Relaxed structures: BaRhPt2Ga4

One point defect at a time was put into BaRhPt2Ga4: Ga vacancy (13-fold site); Rh vacancy; Pt vacancy. The perfect cell has 32 atoms. Its lattice was held, and the atoms relaxed.

A neutral Ga vacancy (13-fold site) in BaRhPt2Ga4 (R-3m), 32-atom cell, relaxed in r2SCAN:
{"group": "R3m", "cell": {"a": 8.531, "c": 29.208}, "sites": [["Ba", "3a", 0, 0, 0.0006], ["Ba", "9b", 0.0014, 0.5007, 0.9994], ["Ga", "3a", 0, 0, 0.135], ["Ga", "3a", 0, 0, 0.4121], ["Ga", "3a", 0, 0, 0.5897], ["Ga", "9b", 0.0012, 0.5006, 0.41], ["Ga", "9b", 0.0022, 0.5011, 0.8645], ["Ga", "9b", 0.0146, 0.5073, 0.5852], ["Ga", "9b", 0.1718, 0.3436, 0.4715], ["Pt", "3a", 0, 0, 0.2307], ["Pt", "3a", 0, 0, 0.7726], ["Pt", "9b", 0.0066, 0.5033, 0.2281], ["Pt", "9b", 0.1683, 0.3365, 0.1067], ["Rh", "3a", 0, 0, 0.4999], ["Rh", "9b", 0.1706, 0.3411, 0.8324]]}

A neutral Ga vacancy (13-fold site) in BaRhPt2Ga4 (R-3m), 32-atom cell, relaxed in PBEsol:
{"group": "R3m", "cell": {"a": 8.502, "c": 28.717}, "sites": [["Ba", "3a", 0, 0, 0.0008], ["Ba", "9b", 0.0019, 0.5009, 0.9993], ["Ga", "3a", 0, 0, 0.1348], ["Ga", "3a", 0, 0, 0.4107], ["Ga", "3a", 0, 0, 0.5908], ["Ga", "9b", 0.0014, 0.5007, 0.4091], ["Ga", "9b", 0.0023, 0.5012, 0.8653], ["Ga", "9b", 0.0151, 0.5076, 0.5869], ["Ga", "9b", 0.1714, 0.3428, 0.4708], ["Pt", "3a", 0, 0, 0.2312], ["Pt", "3a", 0, 0, 0.7721], ["Pt", "9b", 0.0058, 0.5029, 0.2283], ["Pt", "9b", 0.168, 0.336, 0.1059], ["Rh", "3a", 0, 0, 0.4997], ["Rh", "9b", 0.17, 0.3401, 0.8326]]}

A neutral Rh vacancy in BaRhPt2Ga4 (R-3m), 32-atom cell, relaxed in r2SCAN:
{"group": "R-3m", "cell": {"a": 8.531, "c": 29.208}, "sites": [["Ba", "3a", 0, 0, 0], ["Ba", "9e", 0, 0.5, 0], ["Ga", "6c", 0, 0, 0.1361], ["Ga", "6c", 0, 0, 0.4151], ["Ga", "18h", 0.0015, 0.5008, 0.4109], ["Ga", "18h", 0.0045, 0.5022, 0.1354], ["Pt", "6c", 0, 0, 0.2263], ["Pt", "18h", 0.0001, 0.5001, 0.2259], ["Rh", "9d", 0, 0.5, 0.5]]}

A neutral Rh vacancy in BaRhPt2Ga4 (R-3m), 32-atom cell, relaxed in PBEsol:
{"group": "R-3m", "cell": {"a": 8.502, "c": 28.717}, "sites": [["Ba", "3a", 0, 0, 0], ["Ba", "9e", 0, 0.5, 0], ["Ga", "6c", 0, 0, 0.1353], ["Ga", "6c", 0, 0, 0.4144], ["Ga", "18h", 0.0017, 0.5008, 0.4095], ["Ga", "18h", 0.0051, 0.5026, 0.1352], ["Pt", "6c", 0, 0, 0.2268], ["Pt", "18h", 0.0006, 0.5003, 0.7729], ["Rh", "9d", 0, 0.5, 0.5]]}

A neutral Pt vacancy in BaRhPt2Ga4 (R-3m), 32-atom cell, relaxed in r2SCAN:
{"group": "R3m", "cell": {"a": 8.531, "c": 29.208}, "sites": [["Ba", "3a", 0, 0, 0.0017], ["Ba", "9b", 0.0037, 0.5019, 0.9989], ["Ga", "3a", 0, 0, 0.1338], ["Ga", "3a", 0, 0, 0.4116], ["Ga", "3a", 0, 0, 0.5904], ["Ga", "3a", 0, 0, 0.8604], ["Ga", "9b", 0.0009, 0.5004, 0.8654], ["Ga", "9b", 0.0018, 0.5009, 0.4111], ["Ga", "9b", 0.0047, 0.5023, 0.5891], ["Ga", "9b", 0.1714, 0.3429, 0.469], ["Pt", "3a", 0, 0, 0.2274], ["Pt", "9b", 0.1667, 0.3334, 0.5597], ["Pt", "9b", 0.169, 0.3379, 0.1078], ["Rh", "3a", 0, 0, 0.501], ["Rh", "9b", 0.1671, 0.3342, 0.8328]]}

A neutral Pt vacancy in BaRhPt2Ga4 (R-3m), 32-atom cell, relaxed in PBEsol:
{"group": "R3m", "cell": {"a": 8.502, "c": 28.717}, "sites": [["Ba", "3a", 0, 0, 0.0027], ["Ba", "9b", 0.0045, 0.5022, 0.9987], ["Ga", "3a", 0, 0, 0.133], ["Ga", "3a", 0, 0, 0.4102], ["Ga", "3a", 0, 0, 0.5913], ["Ga", "3a", 0, 0, 0.8602], ["Ga", "9b", 0.0011, 0.5006, 0.8658], ["Ga", "9b", 0.0057, 0.5028, 0.5903], ["Ga", "9b", 0.0077, 0.5038, 0.4102], ["Ga", "9b", 0.1719, 0.3438, 0.4681], ["Pt", "3a", 0, 0, 0.2292], ["Pt", "9b", 0.1667, 0.3335, 0.5604], ["Pt", "9b", 0.1687, 0.3374, 0.1068], ["Rh", "3a", 0, 0, 0.5008], ["Rh", "9b", 0.1679, 0.3358, 0.8331]]}
